Relaxed structures: BN

In BN, one B atom in 24 was replaced by Cr, Sb or Pt. All runs used one cell of 48 atoms, in which the atoms and the lattice relaxed.

Cr substituting for B in BN (P63mc), 1 in 24, spin-polarized, relaxed in r2SCAN (VASP):
{"group": "R3", "cell": {"a": 8.958, "c": 12.702}, "sites": [["B", "3a", 0, 0, 0.1673], ["B", "3a", 0, 0, 0.5019], ["B", "9b", 0.0003, 0.6669, 0.6664], ["B", "9b", 0.0008, 0.5029, 0.8335], ["B", "9b", 0.0015, 0.1663, 0.0016], ["B", "9b", 0.0071, 0.5011, 0.1662], ["B", "9b", 0.1565, 0.4895, 0.333], ["B", "9b", 0.1651, 0.0012, 0.3342], ["B", "9b", 0.1672, 0.3411, 0.8335], ["Cr", "3a", 0, 0, 0.8192], ["N", "3a", 0, 0, 0.2922], ["N", "3a", 0, 0, 0.6326], ["N", "3a", 0, 0, 0.9676], ["N", "9b", 0.0007, 0.6683, 0.791], ["N", "9b", 0.0027, 0.5021, 0.9576], ["N", "9b", 0.0044, 0.1654, 0.1264], ["N", "9b", 0.1335, 0.4667, 0.4525], ["N", "9b", 0.164, 0.0043, 0.4599], ["N", "9b", 0.167, 0.3342, 0.9587], ["N", "9b", 0.1673, 0.3351, 0.6237]]}

Cr substituting for B in BN (P63mc), 1 in 24, spin-polarized, relaxed in PBEsol (VASP):
{"group": "R3", "cell": {"a": 8.937, "c": 12.673}, "sites": [["B", "3a", 0, 0, 0.5006], ["B", "3a", 0, 0, 0.8355], ["B", "9b", 0.0003, 0.6668, 0.9998], ["B", "9b", 0.0008, 0.5026, 0.1668], ["B", "9b", 0.0014, 0.1665, 0.3347], ["B", "9b", 0.0069, 0.5016, 0.4997], ["B", "9b", 0.1571, 0.4901, 0.6663], ["B", "9b", 0.1652, 0.0011, 0.6676], ["B", "9b", 0.1677, 0.3409, 0.167], ["Cr", "3a", 0, 0, 0.1521], ["N", "3a", 0, 0, 0.3], ["N", "3a", 0, 0, 0.6255], ["N", "3a", 0, 0, 0.9656], ["N", "9b", 0.0006, 0.6681, 0.1244], ["N", "9b", 0.0026, 0.5021, 0.291], ["N", "9b", 0.0042, 0.1654, 0.4595], ["N", "9b", 0.1343, 0.4676, 0.7861], ["N", "9b", 0.1641, 0.0041, 0.7932], ["N", "9b", 0.167, 0.3343, 0.2921], ["N", "9b", 0.1674, 0.335, 0.9571]]}

Sb substituting for B in BN (P63mc), 1 in 24, relaxed in r2SCAN (VASP):
{"group": "R3", "cell": {"a": 9.019, "c": 12.915}, "sites": [["B", "3a", 0, 0, 0.1699], ["B", "3a", 0, 0, 0.5016], ["B", "9b", 0.0004, 0.504, 0.8339], ["B", "9b", 0.0014, 0.6676, 0.6648], ["B", "9b", 0.0021, 0.1671, 0.008], ["B", "9b", 0.0103, 0.5012, 0.1631], ["B", "9b", 0.1536, 0.4866, 0.3293], ["B", "9b", 0.1652, 0.0015, 0.334], ["B", "9b", 0.1659, 0.3432, 0.8326], ["N", "3a", 0, 0, 0.2931], ["N", "3a", 0, 0, 0.6292], ["N", "3a", 0, 0, 0.9902], ["N", "9b", 0.0012, 0.5002, 0.6257], ["N", "9b", 0.0014, 0.6651, 0.4563], ["N", "9b", 0.0033, 0.5038, 0.9562], ["N", "9b", 0.0059, 0.167, 0.1306], ["N", "9b", 0.1213, 0.4543, 0.4444], ["N", "9b", 0.1633, 0.0058, 0.4593], ["N", "9b", 0.1685, 0.338, 0.6214], ["Sb", "3a", 0, 0, 0.8318]]}

Sb substituting for B in BN (P63mc), 1 in 24, relaxed in PBEsol (VASP):
{"group": "R3", "cell": {"a": 8.999, "c": 12.889}, "sites": [["B", "3a", 0, 0, 0.5031], ["B", "3a", 0, 0, 0.8351], ["B", "9b", 0.0002, 0.5039, 0.1672], ["B", "9b", 0.0015, 0.6676, 0.9982], ["B", "9b", 0.0019, 0.1677, 0.3413], ["B", "9b", 0.0101, 0.5017, 0.4966], ["B", "9b", 0.1541, 0.4872, 0.6624], ["B", "9b", 0.1653, 0.0012, 0.6674], ["B", "9b", 0.1663, 0.343, 0.1662], ["N", "3a", 0, 0, 0.3242], ["N", "3a", 0, 0, 0.6264], ["N", "3a", 0, 0, 0.9624], ["N", "9b", 0.0013, 0.5002, 0.959], ["N", "9b", 0.0014, 0.665, 0.7897], ["N", "9b", 0.0033, 0.504, 0.2895], ["N", "9b", 0.0059, 0.1672, 0.464], ["N", "9b", 0.1208, 0.4539, 0.7775], ["N", "9b", 0.1633, 0.0059, 0.7926], ["N", "9b", 0.1687, 0.3381, 0.9546], ["Sb", "3a", 0, 0, 0.1656]]}

Pt substituting for B in BN (P63mc), 1 in 24, spin-polarized, relaxed in r2SCAN (VASP):
{"group": "R3", "cell": {"a": 9.024, "c": 12.702}, "sites": [["B", "3a", 0, 0, 0.5006], ["B", "3a", 0, 0, 0.8346], ["B", "9b", 0.0003, 0.6668, 0.9998], ["B", "9b", 0.0011, 0.5044, 0.1667], ["B", "9b", 0.0023, 0.1672, 0.3353], ["B", "9b", 0.0093, 0.5013, 0.4997], ["B", "9b", 0.1514, 0.4841, 0.6667], ["B", "9b", 0.1644, 0.0018, 0.6677], ["B", "9b", 0.1673, 0.3435, 0.1668], ["N", "3a", 0, 0, 0.3022], ["N", "3a", 0, 0, 0.6255], ["N", "3a", 0, 0, 0.9695], ["N", "9b", 0.0008, 0.6683, 0.124], ["N", "9b", 0.0039, 0.503, 0.2907], ["N", "9b", 0.0062, 0.1644, 0.4596], ["N", "9b", 0.1205, 0.4536, 0.7849], ["N", "9b", 0.1629, 0.006, 0.7939], ["N", "9b", 0.1672, 0.3347, 0.292], ["N", "9b", 0.1674, 0.3359, 0.9567], ["Pt", "3a", 0, 0, 0.1497]]}

Pt substituting for B in BN (P63mc), 1 in 24, spin-polarized, relaxed in PBEsol (VASP):
{"group": "R3", "cell": {"a": 9.005, "c": 12.674}, "sites": [["B", "3a", 0, 0, 0.1673], ["B", "3a", 0, 0, 0.5018], ["B", "9b", 0.0004, 0.6668, 0.6665], ["B", "9b", 0.0012, 0.504, 0.8334], ["B", "9b", 0.0021, 0.1672, 0.0018], ["B", "9b", 0.0092, 0.5019, 0.1664], ["B", "9b", 0.1517, 0.4845, 0.3332], ["B", "9b", 0.1645, 0.0016, 0.3345], ["B", "9b", 0.1679, 0.3435, 0.8336], ["N", "3a", 0, 0, 0.2923], ["N", "3a", 0, 0, 0.6359], ["N", "3a", 0, 0, 0.9684], ["N", "9b", 0.0007, 0.6659, 0.4575], ["N", "9b", 0.004, 0.503, 0.9574], ["N", "9b", 0.0061, 0.1644, 0.1262], ["N", "9b", 0.1205, 0.4536, 0.4516], ["N", "9b", 0.1629, 0.006, 0.4606], ["N", "9b", 0.1672, 0.3347, 0.9587], ["N", "9b", 0.1677, 0.3359, 0.6234], ["Pt", "3a", 0, 0, 0.8156]]}
